Crystal record: Sc5SbBi4 (I4/m)

Sc5SbBi4 was modelled from Y5SbBi4 (I4/m) by replacing Y by Sc.

The geometry is from r2SCAN (VASP, 500 eV cutoff) under symmetry constraints. Values from PBEsol (VASP) and the machine-learned potential MACE-MPA-0 follow a separate relaxation.

Computing times, on virtual CPUs of a shared Intel Xeon server
Method | k-points | One run
r2SCAN (VASP) | 6×6×6 | 2.7 min on 16 CPUs
PBEsol (VASP) | 6×6×6 | 2.7 min on 6 CPUs
HSE06 (VASP) | 6×6×6 | 80 min on 16 CPUs
MACE-MPA-0 | n/a | under 1 s on 1 CPU
One run is the wall time to compute the 10-atom cell from scratch, at fixed geometry with those k-points, plus any analysis of its bands, orbitals and charges, which differs between methods. HSE06 (VASP) takes its exact exchange from every second k-point along each axis.

The density of states is a broadened average over interpolated bands, and can be 20% or more from the value at the Fermi level itself.

Tetragonal, I4/m (No. 87), with a = 9.470 Å, c = 5.988 Å
Sc 2a (0, 0, 0), 8h (0.204, 0.401, 0)
Sb 2b (0, 0, 1/2)
Bi 8h (0.301, 0.099, 0)

Method | Formation energy (eV/atom) | Volume per atom (Å³) | Bulk modulus (GPa) | Density of states at E_F (states/eV per atom)
r2SCAN | −0.911 | 26.85 | n/a | 0.16
PBEsol | −0.781 | 25.85 | n/a | 0.20
MACE-MPA-0 | −0.724 | 26.94 | 61 | n/a

It has no band gap in r2SCAN, and the states at the Fermi level are mainly Sc d and Bi p. It has none in HSE06 either.

At 0 K, MACE-MPA-0 finds no imaginary vibration in a supercell of 80 atoms.